Relaxed structures: CrMn2Co

One point defect at a time was put into CrMn2Co: Mn-on-Cr antisite; Cr-on-Co antisite; Mn-on-Co antisite. The perfect cell has 32 atoms. Its lattice was held, and the atoms relaxed.

CrMn2Co (P4/mmm), spin-polarized, relaxed in r2SCAN (doubtful):
{"group": "P4/mmm", "cell": {"a": 2.957, "c": 5.761}, "sites": [["Co", "1b", 0, 0, 0.5], ["Cr", "1a", 0, 0, 0], ["Mn", "2h", 0.5, 0.5, 0.2608]]}

A neutral Mn-on-Cr antisite in CrMn2Co (P4/mmm), 32-atom cell, spin-polarized, relaxed in r2SCAN (doubtful):
{"group": "I4/mmm", "cell": {"a": 8.364, "c": 11.522}, "sites": [["Co", "4d", 0, 0.5, 0.25], ["Co", "4e", 0, 0, 0.2472], ["Co", "8f", 0.25, 0.25, 0.25], ["Cr", "2b", 0, 0, 0.5], ["Cr", "4c", 0, 0.5, 0], ["Cr", "8h", 0.2467, 0.2467, 0], ["Mn", "2a", 0, 0, 0], ["Mn", "16n", 0, 0.2496, 0.3706], ["Mn", "16n", 0, 0.2536, 0.1335]]}

A neutral Mn-on-Cr antisite in CrMn2Co (P4/mmm), 32-atom cell, spin-polarized, relaxed in PBEsol (doubtful):
{"group": "I4/mmm", "cell": {"a": 8.058, "c": 11.068}, "sites": [["Co", "4d", 0, 0.5, 0.25], ["Co", "4e", 0, 0, 0.2489], ["Co", "8f", 0.25, 0.25, 0.25], ["Cr", "2b", 0, 0, 0.5], ["Cr", "4c", 0, 0.5, 0], ["Cr", "8h", 0.249, 0.249, 0], ["Mn", "2a", 0, 0, 0], ["Mn", "16n", 0, 0.2498, 0.3763], ["Mn", "16n", 0, 0.2505, 0.124]]}
